Relaxed structures: InGaP2

One point defect at a time was put into InGaP2: In vacancy; P-on-In antisite; In-on-P antisite (next to 3 Ga and 1 In). The perfect cell has 36 atoms. Its lattice was held, and the atoms relaxed.

InGaP2 (P3m1), relaxed in r2SCAN+D4:
{"group": "P3m1", "cell": {"a": 3.986, "c": 6.602}, "sites": [["Ga", "1c", "2/3", "1/3", 0.4882], ["In", "1b", "1/3", "2/3", 0.9905], ["P", "1b", "1/3", "2/3", 0.3765], ["P", "1c", "2/3", "1/3", 0.8448]]}

A neutral In vacancy in InGaP2 (P3m1), 36-atom cell, spin-polarized, relaxed in r2SCAN:
{"group": "R3m", "cell": {"a": 12.006, "c": 19.871}, "sites": [["Ga", "9b", 0.1072, 0.2144, 0.9488], ["Ga", "9b", 0.1095, 0.5548, 0.282], ["Ga", "9b", 0.1098, 0.2197, 0.28], ["In", "3a", 0, 0, 0.4502], ["In", "3a", 0, 0, 0.7789], ["In", "18c", 0.0018, 0.325, 0.1148], ["P", "3a", 0, 0, 0.322], ["P", "3a", 0, 0, 0.6509], ["P", "3a", 0, 0, 0.992], ["P", "9b", 0.095, 0.1899, 0.1615], ["P", "9b", 0.1084, 0.5542, 0.1625], ["P", "9b", 0.1111, 0.2221, 0.8289], ["P", "18c", 0.0003, 0.335, 0.6519]]}

A neutral In vacancy in InGaP2 (P3m1), 36-atom cell, spin-polarized, relaxed in r2SCAN+D4:
{"group": "R3m", "cell": {"a": 11.959, "c": 19.806}, "sites": [["Ga", "9b", 0.1071, 0.2142, 0.6156], ["Ga", "9b", 0.1094, 0.5547, 0.9488], ["Ga", "9b", 0.1096, 0.2192, 0.9465], ["In", "3a", 0, 0, 0.117], ["In", "3a", 0, 0, 0.4454], ["In", "18c", 0.0021, 0.3247, 0.7815], ["P", "3a", 0, 0, 0.3175], ["P", "3a", 0, 0, 0.6595], ["P", "3a", 0, 0, 0.9889], ["P", "9b", 0.0933, 0.1867, 0.8278], ["P", "9b", 0.1081, 0.554, 0.8292], ["P", "9b", 0.1111, 0.2222, 0.4957], ["P", "18c", 0.0001, 0.335, 0.3185]]}

A neutral P-on-In antisite in InGaP2 (P3m1), 36-atom cell, relaxed in r2SCAN:
{"group": "R3m", "cell": {"a": 12.006, "c": 19.871}, "sites": [["Ga", "9b", 0.1078, 0.2156, 0.9442], ["Ga", "9b", 0.1098, 0.5549, 0.2815], ["Ga", "9b", 0.1104, 0.2208, 0.2866], ["In", "3a", 0, 0, 0.4524], ["In", "3a", 0, 0, 0.7789], ["In", "18c", 0.0004, 0.3264, 0.113], ["P", "3a", 0, 0, 0.1277], ["P", "3a", 0, 0, 0.3241], ["P", "3a", 0, 0, 0.6502], ["P", "3a", 0, 0, 0.979], ["P", "9b", 0.1001, 0.2002, 0.1676], ["P", "9b", 0.1071, 0.5535, 0.1621], ["P", "9b", 0.1098, 0.5549, 0.4924], ["P", "18c", 0.0017, 0.3313, 0.9844]]}

A neutral P-on-In antisite in InGaP2 (P3m1), 36-atom cell, relaxed in PBEsol:
{"group": "R3m", "cell": {"a": 11.961, "c": 19.783}, "sites": [["Ga", "9b", 0.1082, 0.2164, 0.6116], ["Ga", "9b", 0.1098, 0.5549, 0.9484], ["Ga", "9b", 0.1104, 0.2209, 0.9529], ["In", "3a", 0, 0, 0.1186], ["In", "3a", 0, 0, 0.4454], ["In", "18c", 0.0005, 0.3268, 0.7797], ["P", "3a", 0, 0, 0.3169], ["P", "3a", 0, 0, 0.6481], ["P", "3a", 0, 0, 0.792], ["P", "3a", 0, 0, 0.9902], ["P", "9b", 0.1005, 0.201, 0.8335], ["P", "9b", 0.1072, 0.5536, 0.8286], ["P", "9b", 0.1102, 0.5551, 0.1595], ["P", "18c", 0.0016, 0.3315, 0.6511]]}

A neutral P-on-In antisite in InGaP2 (P3m1), 36-atom cell, relaxed in r2SCAN+D4:
{"group": "R3m", "cell": {"a": 11.959, "c": 19.806}, "sites": [["Ga", "9b", 0.1079, 0.2157, 0.6109], ["Ga", "9b", 0.1097, 0.5549, 0.9483], ["Ga", "9b", 0.1104, 0.2208, 0.9533], ["In", "3a", 0, 0, 0.119], ["In", "3a", 0, 0, 0.4455], ["In", "18c", 0.0006, 0.3264, 0.7795], ["P", "3a", 0, 0, 0.3168], ["P", "3a", 0, 0, 0.6458], ["P", "3a", 0, 0, 0.7943], ["P", "3a", 0, 0, 0.9908], ["P", "9b", 0.1001, 0.2002, 0.8343], ["P", "9b", 0.107, 0.5535, 0.8288], ["P", "9b", 0.1097, 0.5549, 0.1591], ["P", "18c", 0.0017, 0.3313, 0.6511]]}

A neutral In-on-P antisite (next to 3 Ga and 1 In) in InGaP2 (P3m1), 36-atom cell, relaxed in r2SCAN:
{"group": "R3m", "cell": {"a": 12.006, "c": 19.871}, "sites": [["Ga", "9b", 0.0941, 0.5471, 0.9433], ["Ga", "9b", 0.1098, 0.5549, 0.2841], ["Ga", "9b", 0.1111, 0.5556, 0.6148], ["In", "3a", 0, 0, 0.1152], ["In", "3a", 0, 0, 0.319], ["In", "3a", 0, 0, 0.4536], ["In", "3a", 0, 0, 0.7824], ["In", "18c", 0.0006, 0.3374, 0.1138], ["P", "3a", 0, 0, 0.6537], ["P", "3a", 0, 0, 0.986], ["P", "9b", 0.1068, 0.5534, 0.826], ["P", "9b", 0.11, 0.555, 0.4961], ["P", "9b", 0.1101, 0.5551, 0.1669], ["P", "18c", 0.0005, 0.3349, 0.319]]}

A neutral In-on-P antisite (next to 3 Ga and 1 In) in InGaP2 (P3m1), 36-atom cell, relaxed in r2SCAN+D4:
{"group": "R3m", "cell": {"a": 11.959, "c": 19.806}, "sites": [["Ga", "9b", 0.0942, 0.5471, 0.6099], ["Ga", "9b", 0.1098, 0.5549, 0.951], ["Ga", "9b", 0.1111, 0.5555, 0.2815], ["In", "3a", 0, 0, 0.1202], ["In", "3a", 0, 0, 0.449], ["In", "3a", 0, 0, 0.7816], ["In", "3a", 0, 0, 0.9855], ["In", "18c", 0.0006, 0.3375, 0.7803], ["P", "3a", 0, 0, 0.3205], ["P", "3a", 0, 0, 0.6526], ["P", "9b", 0.1069, 0.5534, 0.4927], ["P", "9b", 0.1099, 0.5549, 0.1628], ["P", "9b", 0.1102, 0.5551, 0.8337], ["P", "18c", 0.0004, 0.3348, 0.9857]]}
